Computed properties of Sc4Os2InAl (Pmmm)

The starting structure is that of Sc2RuIn (P4/mmm), with Ru replaced by Os and half of the In replaced by Al in one ordered arrangement.

How was it computed?
We optimised the atoms and lattice with plane-wave PBE in VASP, keeping the symmetry. For comparison we relaxed it with the machine-learned potential PET-OMat-S.

Computing times, on virtual CPUs of a shared server
Method | k-points | One run
PBE (VASP) | 12×6×6 | 2.4 min on 6 CPUs
LAK (VASP) | 12×6×6 | 5.5 min on 8 CPUs
PET-OMat-S | n/a | under 1 s on 1 CPU
One run is the wall time to compute the 8-atom cell from scratch, at fixed geometry with those k-points, plus any analysis of its bands, orbitals and charges, which differs between methods.

The density of states is a broadened average over interpolated bands, and can be 20% or more from the value at the Fermi level itself.

Where are the atoms?
The crystal is orthorhombic (Pmmm). Its primitive cell in POSCAR format:
Sc4Os2InAl
1.0
3.3156 0 0
0 6.6229 0
0 0 6.8794
Al Sc In Os
1 4 1 2
Direct
0 0 0.5
0.5 0.7536 0.7798
0.5 0.7536 0.2202
0.5 0.2464 0.7798
0.5 0.2464 0.2202
0 0.5 0.5
0 0 0
0 0.5 0

What does the calculation predict?
Formation energy (eV/atom): PBE gives −0.507, PET-OMat-S gives −0.510
Volume per atom (Å³): PBE gives 18.88, PET-OMat-S gives 18.93
Bulk modulus (GPa): PET-OMat-S gives 100
Density of states at E_F (states/eV per atom): PBE gives 0.34

It has no band gap in PBE, and the states at the Fermi level are mainly Sc d and Os d.

What is known of its stability?
At 0 K, PET-OMat-S finds no imaginary vibration in a supercell of 16 atoms.